Crystal record: K2BiSbF12 (Cmmm)

This crystal was derived from KBiF6 (P42/mcm) by replacing 50% of the Bi by Sb in an ordered pattern.

GPAW relaxed the cell in PBEsol, with GPAW's PBE PAW data sets, plane waves to 600 eV, Gaussian smearing of 0.02 eV. That geometry also served for the hybrid B3LYP (VASP) and SCAN (VASP). A copy was also relaxed with the machine-learned potential SevenNet-0.

Computing times, on virtual CPUs of a shared server
Method | k-points | One run
PBEsol (GPAW) | 5×5×3 | 5.4 min on 2 CPUs
SCAN (VASP) | 5×5×3 | not given
B3LYP (VASP) | 3×3×2 | not given
SevenNet-0 | n/a | under 1 s on 1 CPU
One run is the wall time to compute the 16-atom cell from scratch, at fixed geometry with those k-points, plus any analysis of its bands, orbitals and charges, which differs between methods.

Spin-orbit coupling is left out of the properties listed below, though the crystal holds Bi.

Orthorhombic, Cmmm (No. 65), with a = 7.441 Å, b = 7.577 Å, c = 9.842 Å
F 4i (0, 0.251, 0), 4h (0.271, 0, 1/2), 8o (0.182, 0, 0.135), 8n (0, 0.189, 0.357)
K 4l (0, 1/2, 0.247)
Sb 2a (0, 0, 0)
Bi 2d (0, 0, 1/2)

K has 8 F at 2.59 to 3.07 Å; Bi has 6 F at 2.01 to 2.02 Å; Sb has 6 F at 1.90 Å.

Property | Method and value
Band gap (eV) | PBEsol gives 3.34, B3LYP gives 5.52, SCAN gives 3.80
Formation energy (eV/atom) | PBEsol gives −2.398, SevenNet-0 gives −2.362
Volume per atom (Å³) | PBEsol gives 17.34, SevenNet-0 gives 18.33
Harmonic-mean electron mass (m_e) | PBEsol gives 2.015, SCAN gives 2.181

In PBEsol the gap is direct; the valence edge is mainly F p; the conduction edge is mainly F p and Bi s. Local-orbital LDA in the program SIESTA disagrees on the volume per atom, giving 15.57 Å³.

At 0 K, local-orbital LDA in the program SIESTA finds it unstable, with imaginary vibration at the zone centre (down to 58i cm⁻¹).